Relaxed structures: K2TiF6

Films of K2TiF6 with (10-10) faces were cut to different thicknesses. Each has the bulk's composition, and bare surfaces. The in-plane lattice was held at the bulk's, and all atoms relaxed.

The (10-10) surface of K2TiF6 (P-3m1), 4.9 Å film, relaxed in r2SCAN:
9
Lattice="5.7007 0 0 0 4.6036 0 0 0 16.2969" pbc="T T F"
F 2.85 1.079 6.635
K 0 1.396 6.689
F 1.462 3.592 7.362
F 4.238 3.592 7.362
Ti 2.85 0 8.148
F 1.462 1.012 8.935
F 4.238 1.012 8.935
K 0 3.207 9.608
F 2.85 3.525 9.661

The (10-10) surface of K2TiF6 (P-3m1), 4.9 Å film, relaxed in PBEsol:
9
Lattice="5.7106 0 0 0 4.6411 0 0 0 16.2969" pbc="T T F"
F 2.855 1.065 6.627
K 0 1.406 6.707
F 1.468 3.622 7.37
F 4.242 3.622 7.37
Ti 2.855 0 8.148
F 1.468 1.019 8.926
F 4.242 1.019 8.926
K 0 3.235 9.59
F 2.855 3.576 9.67

The (10-10) surface of K2TiF6 (P-3m1), 9.9 Å film, relaxed in r2SCAN:
18
Lattice="5.7007 0 0 0 4.6036 0 0 0 21.2422" pbc="T T F"
F 2.85 1.026 6.599
K 0 1.401 6.76
F 1.445 3.559 7.366
F 4.255 3.559 7.366
Ti 2.85 4.546 8.098
F 1.52 1.001 8.934
F 4.181 1.001 8.934
F 2.85 3.502 9.664
K 0 3.261 9.873
K 2.85 1.342 11.369
F 0 1.101 11.578
F 1.331 3.602 12.308
F 4.37 3.602 12.308
Ti 0 0.057 13.144
F 1.405 1.045 13.876
F 4.296 1.045 13.876
K 2.85 3.202 14.482
F 0 3.578 14.644

The (10-10) surface of K2TiF6 (P-3m1), 9.9 Å film, relaxed in PBEsol:
18
Lattice="5.7106 0 0 0 4.6411 0 0 0 21.2422" pbc="T T F"
F 2.855 1.014 6.588
K 0 1.429 6.784
F 1.45 3.588 7.363
F 4.261 3.588 7.363
Ti 2.855 4.576 8.087
F 1.529 0.998 8.926
F 4.182 0.998 8.926
F 2.855 3.534 9.657
K 0 3.308 9.891
K 2.855 1.333 11.351
F 0 1.107 11.585
F 1.326 3.643 12.316
F 4.384 3.643 12.316
Ti 0 0.065 13.155
F 1.406 1.053 13.879
F 4.305 1.053 13.879
K 2.855 3.212 14.458
F 0 3.627 14.654

The (10-10) surface of K2TiF6 (P-3m1), 14.8 Å film, relaxed in r2SCAN:
27
Lattice="5.7007 0 0 0 4.6036 0 0 0 26.1875" pbc="T T F"
F 2.85 1.037 6.604
K 0 1.41 6.759
F 1.445 3.572 7.373
F 4.255 3.572 7.373
Ti 2.85 4.562 8.108
F 1.519 1.017 8.939
F 4.181 1.017 8.939
F 2.85 3.515 9.67
K 0 3.245 9.844
K 2.85 1.369 11.421
F 0 1.045 11.539
F 1.347 3.562 12.313
F 4.354 3.562 12.313
Ti 0 0 13.094
F 1.347 1.041 13.875
F 4.354 1.041 13.875
F 0 3.559 14.649
K 2.85 3.235 14.767
K 0 1.358 16.344
F 2.85 1.088 16.517
F 1.519 3.587 17.248
F 4.181 3.587 17.248
Ti 2.85 0.042 18.079
F 1.445 1.031 18.814
F 4.255 1.031 18.814
K 0 3.194 19.429
F 2.85 3.566 19.584

The (10-10) surface of K2TiF6 (P-3m1), 14.8 Å film, relaxed in PBEsol:
27
Lattice="5.7106 0 0 0 4.6411 0 0 0 26.1875" pbc="T T F"
F 2.855 1.036 6.591
K 0 1.445 6.778
F 1.449 3.612 7.368
F 4.261 3.612 7.368
Ti 2.855 4.603 8.096
F 1.528 1.025 8.929
F 4.183 1.025 8.929
F 2.855 3.556 9.658
K 0 3.298 9.847
K 2.855 1.39 11.41
F 0 1.048 11.541
F 1.345 3.599 12.313
F 4.366 3.599 12.313
Ti 0 0 13.094
F 1.345 1.042 13.875
F 4.366 1.042 13.875
F 0 3.593 14.647
K 2.855 3.251 14.778
K 0 1.343 16.341
F 2.855 1.085 16.529
F 1.528 3.616 17.259
F 4.183 3.616 17.259
Ti 2.855 0.038 18.092
F 1.449 1.029 18.82
F 4.261 1.029 18.82
K 0 3.196 19.409
F 2.855 3.606 19.597

The (10-10) surface of K2TiF6 (P-3m1), 19.8 Å film, relaxed in r2SCAN:
36
Lattice="5.7007 0 0 0 4.6036 0 0 0 31.1329" pbc="T T F"
F 2.85 1.038 6.606
K 0 1.412 6.762
F 1.445 3.573 7.376
F 4.255 3.573 7.376
Ti 2.85 4.563 8.11
F 1.52 1.017 8.941
F 4.181 1.017 8.941
F 2.85 3.517 9.673
K 0 3.252 9.851
K 2.85 1.372 11.419
F 0 1.055 11.544
F 1.347 3.574 12.319
F 4.354 3.574 12.319
Ti 0 0.013 13.103
F 1.348 1.054 13.878
F 4.353 1.054 13.878
K 2.85 3.223 14.735
F 0 3.57 14.654
K 0 1.38 16.398
F 2.85 1.033 16.479
F 1.503 3.55 17.255
F 4.198 3.55 17.255
Ti 2.85 4.59 18.03
F 1.503 1.03 18.814
F 4.197 1.03 18.814
F 2.85 3.549 19.589
K 0 3.232 19.714
K 2.85 1.351 21.282
F 0 1.087 21.46
F 1.331 3.586 22.191
F 4.37 3.586 22.191
Ti 0 0.041 23.023
F 1.405 1.031 23.757
F 4.296 1.031 23.757
K 2.85 3.192 24.371
F 0 3.566 24.527

The (10-10) surface of K2TiF6 (P-3m1), 19.8 Å film, relaxed in PBEsol:
36
Lattice="5.7106 0 0 0 4.6411 0 0 0 31.1329" pbc="T T F"
F 2.855 1.034 6.588
K 0 1.445 6.778
F 1.449 3.61 7.365
F 4.261 3.61 7.365
Ti 2.855 4.6 8.093
F 1.528 1.022 8.926
F 4.183 1.022 8.926
F 2.855 3.553 9.656
K 0 3.312 9.852
K 2.855 1.399 11.4
F 0 1.08 11.541
F 1.345 3.633 12.315
F 4.366 3.633 12.315
Ti 0 0.037 13.099
F 1.346 1.08 13.873
F 4.365 1.08 13.873
F 0 3.629 14.648
K 2.855 3.25 14.728
K 0 1.391 16.405
F 2.855 1.012 16.485
F 1.51 3.561 17.26
F 4.201 3.561 17.26
Ti 2.855 4.604 18.034
F 1.51 1.008 18.818
F 4.2 1.008 18.818
F 2.855 3.561 19.592
K 0 3.242 19.733
K 2.855 1.329 21.28
F 0 1.088 21.477
F 1.327 3.619 22.206
F 4.383 3.619 22.206
Ti 0 0.041 23.04
F 1.406 1.031 23.768
F 4.305 1.031 23.768
K 2.855 3.196 24.355
F 0 3.608 24.545
